Relaxed structures: HfPtS2Se2

One point defect at a time was put into HfPtS2Se2: Hf vacancy; Pt-on-Hf antisite; S-on-Pt antisite. The perfect cell has 24 atoms. Its lattice was held, and the atoms relaxed.

A neutral Hf vacancy in HfPtS2Se2 (Pm), 24-atom cell, relaxed in r2SCAN+D3(BJ) (VASP):
23
Lattice="-5.9288 0 5.9936 5.9818 0 6.0323 -5.9553 7.3061 -0.0193" pbc="T T T"
S -1.199 1.827 0.957
Se -4.454 3.602 1.866
Se -4.429 7.078 1.92
Hf -6.18 5.53 3.204
S -1.549 0.008 4.022
S -1.549 3.645 4.022
Se 1.397 1.827 4.838
Se -4.395 1.827 5.135
Se -4.367 5.469 5.072
Pt 0.045 0.011 5.862
Pt 0.045 3.642 5.862
Pt -5.929 0.018 5.999
Pt -5.929 3.635 5.999
S -1.219 1.827 6.824
S -7.19 5.503 6.886
S -1.235 5.456 6.906
Se 1.528 0.051 7.898
Se -4.402 3.881 7.933
Hf -0.126 1.827 9.162
Hf -6.153 5.429 9.217
S -1.55 0.049 10.106
S -1.55 3.604 10.106
Se -4.34 5.49 11.085

A neutral Hf vacancy in HfPtS2Se2 (Pm), 24-atom cell, relaxed in PBE+D3(BJ) (VASP):
23
Lattice="-5.7492 0 5.9088 5.8372 0 5.9831 -5.7932 7.2978 -0.0371" pbc="T T T"
S -1.183 1.824 0.988
Se -4.297 3.597 1.823
Se -4.272 7.106 1.914
Hf -5.979 5.487 3.2
S -1.581 3.659 3.94
S -7.374 7.288 3.903
Se 1.375 1.824 4.666
Se -4.133 5.45 5.02
Se -4.161 1.824 5.062
Pt 0.045 0.005 5.76
Pt 0.045 3.644 5.76
Pt -5.756 3.627 5.886
S -1.186 1.824 6.756
S -6.987 5.496 6.804
S -1.194 5.451 6.841
Se 1.54 0.052 7.806
Se -4.228 3.84 7.86
Hf -0.082 1.824 9.115
Hf -5.935 5.46 9.146
S -1.573 0.058 9.986
S -1.573 3.591 9.986
Se -4.089 5.497 10.966
Pt 0.082 0.022 11.869

A neutral Pt-on-Hf antisite in HfPtS2Se2 (Pm), 24-atom cell, relaxed in r2SCAN+D3(BJ) (VASP):
24
Lattice="-5.9288 0 5.9936 5.9818 0 6.0323 -5.9553 7.3061 -0.0193" pbc="T T T"
S -1.226 1.827 0.883
Se 1.407 0.05 1.928
Se -4.469 3.674 1.998
Pt -0.017 1.827 2.948
Hf -6.116 5.481 3.176
S -1.416 0.144 4.03
S -1.416 3.509 4.03
Se 1.348 1.827 5.014
Se -4.372 1.827 5.068
Se -4.383 5.493 5.11
Pt -5.936 3.646 5.881
Pt 0.027 3.672 6.008
Pt -5.929 7.287 5.988
S -1.257 1.827 6.895
S -7.209 5.438 6.888
S -1.253 5.521 6.908
Se -4.522 3.603 7.922
Se -4.443 7.285 8.01
Hf -0.099 1.827 9.154
Hf -6.089 5.478 9.189
S -1.583 0.002 10.024
S -1.583 3.651 10.024
Se -4.356 5.466 11.123
Pt 0.046 0.007 11.913

A neutral Pt-on-Hf antisite in HfPtS2Se2 (Pm), 24-atom cell, relaxed in PBE+D3(BJ) (VASP):
24
Lattice="-5.7492 0 5.9088 5.8372 0 5.9831 -5.7932 7.2978 -0.0371" pbc="T T T"
S -1.249 1.824 0.844
Se 1.414 0.035 1.893
Se -4.286 3.669 1.971
Pt -0.021 1.824 2.9
Hf -5.941 5.475 3.166
S -1.435 0.15 3.98
S -1.435 3.499 3.98
Se -4.145 1.824 5.003
Se 1.374 1.824 4.953
Se -4.163 5.481 5.045
Pt -5.771 3.643 5.756
Pt 0.046 3.677 5.938
Pt -5.747 7.27 5.901
S -1.217 1.824 6.833
S -7.023 5.425 6.805
S -1.23 5.521 6.842
Se -4.335 3.613 7.801
Se -4.242 7.277 7.917
Hf -0.063 1.824 9.108
Hf -5.897 5.472 9.112
S -1.604 0.002 9.882
S -1.604 3.647 9.882
Se -4.119 5.465 10.99
Pt 0.066 0.006 11.739

A neutral S-on-Pt antisite in HfPtS2Se2 (Pm), 24-atom cell, relaxed in r2SCAN+D3(BJ) (VASP):
24
Lattice="-5.9288 0 5.9936 5.9818 0 6.0323 -5.9553 7.3061 -0.0193" pbc="T T T"
S -1.314 1.909 0.98
Se 1.492 0 2.032
Se -4.433 3.671 1.993
Hf -0.188 1.893 3.188
Hf -6.144 5.413 3.168
S -1.572 0 4.045
S -1.52 3.756 4.085
Se -4.463 1.786 5.059
Se 1.572 1.826 5.132
Se -4.384 5.481 5.113
Pt 0.024 0 5.959
Pt -5.913 3.629 5.975
Pt 0.042 3.677 5.995
S -5.693 0 6.128
S -7.318 5.452 6.744
S -1.363 1.854 6.763
S -1.287 5.397 6.993
Se 1.603 0 7.929
Se -4.406 3.635 8.006
Hf -0.144 1.776 8.888
Hf -6.099 5.53 8.869
S -1.479 0 9.902
S -1.494 3.55 10.098
Se -4.436 5.52 11.072

A neutral S-on-Pt antisite in HfPtS2Se2 (Pm), 24-atom cell, relaxed in PBE+D3(BJ) (VASP):
24
Lattice="-5.7492 0 5.9088 5.8372 0 5.9831 -5.7932 7.2978 -0.0371" pbc="T T T"
S -1.29 1.887 0.986
Se 1.492 0 2.029
Se -4.239 3.691 1.956
Hf -0.163 1.876 3.229
Hf -5.956 5.422 3.192
S -1.622 0 3.979
S -1.534 3.77 4.017
Se -4.296 1.783 4.971
Se 1.638 1.826 5.1
Se -4.155 5.472 5.063
Pt 0.03 0 5.878
Pt -5.746 3.629 5.887
Pt 0.047 3.669 5.925
S -5.587 0 6.031
S -7.19 5.456 6.627
S -1.397 1.842 6.664
S -1.247 5.411 6.932
Se 1.674 0 7.831
Se -4.195 3.607 7.902
Hf -0.099 1.789 8.732
Hf -5.892 5.509 8.695
S -1.41 0 9.823
S -1.49 3.528 9.963
Se -4.252 5.515 10.917
